Relaxed structures: MnCr2S4

In MnCr2S4, every Cr atom was replaced by V, Fe or Co. Each began in the structure of MnCr2S4, and the atoms and the lattice relaxed within its symmetry.

MnFe2S4 (started in C2/m), spin-polarized, relaxed in r2SCAN (our DFT code) (doubtful):
{"group": "P-1", "cell": {"a": 3.408, "b": 5.732, "c": 6.468, "alpha": 64.42, "beta": 74.73, "gamma": 89.98}, "sites": [["Fe", "2i", 0.2583, 0.2914, 0.4839], ["Mn", "1a", 0, 0, 0], ["S", "2i", 0.1298, 0.4691, 0.7403], ["S", "2i", 0.3549, 0.0133, 0.2904]]}

MnCo2S4 (P-1), spin-polarized, not the ground state, relaxed in r2SCAN (our DFT code) (doubtful: it relaxed to a cell whose proportions differ from the given one's by over 8%):
{"group": "P-1", "cell": {"a": 3.377, "b": 5.849, "c": 6.496, "alpha": 63.64, "beta": 74.94, "gamma": 89.99}, "sites": [["Co", "2i", 0.2553, 0.2464, 0.4893], ["Mn", "1a", 0, 0, 0], ["S", "2i", 0.1439, 0.8158, 0.7122], ["S", "2i", 0.3557, 0.6899, 0.2885]]}

MnV2S4 (P-1), held on the lattice of MnCr2S4, spin-polarized, relaxed in PBEsol (VASP):
{"group": "P-1", "cell": {"a": 3.349, "b": 5.871, "c": 6.458, "alpha": 115.25, "beta": 104.89, "gamma": 91.13}, "sites": [["Mn", "1a", 0, 0, 0], ["S", "2i", 0.1063, 0.4533, 0.2251], ["S", "2i", 0.361, 0.0202, 0.7183], ["V", "2i", 0.2583, 0.3118, 0.5137]]}
